Relaxed structures: HfTiNbSn

In HfTiNbSn, every Sn atom was replaced by Ga, Ge or In. Each began in the structure of HfTiNbSn, and the atoms and the lattice relaxed within its symmetry.

HfTiNbIn (P4mm), relaxed in PBEsol:
{"group": "P4mm", "cell": {"a": 3.402, "c": 6.59}, "sites": [["Hf", "1a", 0, 0, 0.0068], ["In", "1b", 0.5, 0.5, 0.7188], ["Nb", "1b", 0.5, 0.5, 0.2487], ["Ti", "1a", 0, 0, 0.4626]]}

HfTiNbIn (P4mm), relaxed in r2SCAN+SOC:
{"group": "P4mm", "cell": {"a": 3.43, "c": 6.67}, "sites": [["Hf", "1a", 0, 0, 0.0061], ["In", "1b", 0.5, 0.5, 0.7189], ["Nb", "1b", 0.5, 0.5, 0.2487], ["Ti", "1a", 0, 0, 0.4632]]}

HfTiNbIn (P4mm), relaxed in HSE06:
{"group": "P4mm", "cell": {"a": 3.427, "c": 6.715}, "sites": [["Hf", "1a", 0, 0, 0.0081], ["In", "1b", 0.5, 0.5, 0.7167], ["Nb", "1b", 0.5, 0.5, 0.2504], ["Ti", "1a", 0, 0, 0.4616]]}

HfTiNbGe (P4mm), held on the lattice of HfTiNbSn, relaxed in r2SCAN:
{"group": "P4mm", "cell": {"a": 3.515, "c": 6.318}, "sites": [["Ge", "1b", 0.5, 0.5, 0.7164], ["Hf", "1a", 0, 0, 0.9823], ["Nb", "1b", 0.5, 0.5, 0.2476], ["Ti", "1a", 0, 0, 0.4906]]}

HfTiNbGe (P4mm), held on the lattice of HfTiNbSn, relaxed in PBEsol:
{"group": "P4mm", "cell": {"a": 3.481, "c": 6.256}, "sites": [["Ge", "1b", 0.5, 0.5, 0.7162], ["Hf", "1a", 0, 0, 0.9816], ["Nb", "1b", 0.5, 0.5, 0.2477], ["Ti", "1a", 0, 0, 0.4915]]}

HfTiNbGe (P4mm), held on the lattice of HfTiNbSn, relaxed in r2SCAN+SOC:
{"group": "P4mm", "cell": {"a": 3.515, "c": 6.308}, "sites": [["Ge", "1b", 0.5, 0.5, 0.7169], ["Hf", "1a", 0, 0, 0.982], ["Nb", "1b", 0.5, 0.5, 0.2474], ["Ti", "1a", 0, 0, 0.4906]]}

HfTiNbGe (P4mm), held on the lattice of HfTiNbSn, relaxed in HSE06:
{"group": "P4mm", "cell": {"a": 3.505, "c": 6.334}, "sites": [["Ge", "1b", 0.5, 0.5, 0.7127], ["Hf", "1a", 0, 0, 0.9857], ["Nb", "1b", 0.5, 0.5, 0.2505], ["Ti", "1a", 0, 0, 0.488]]}
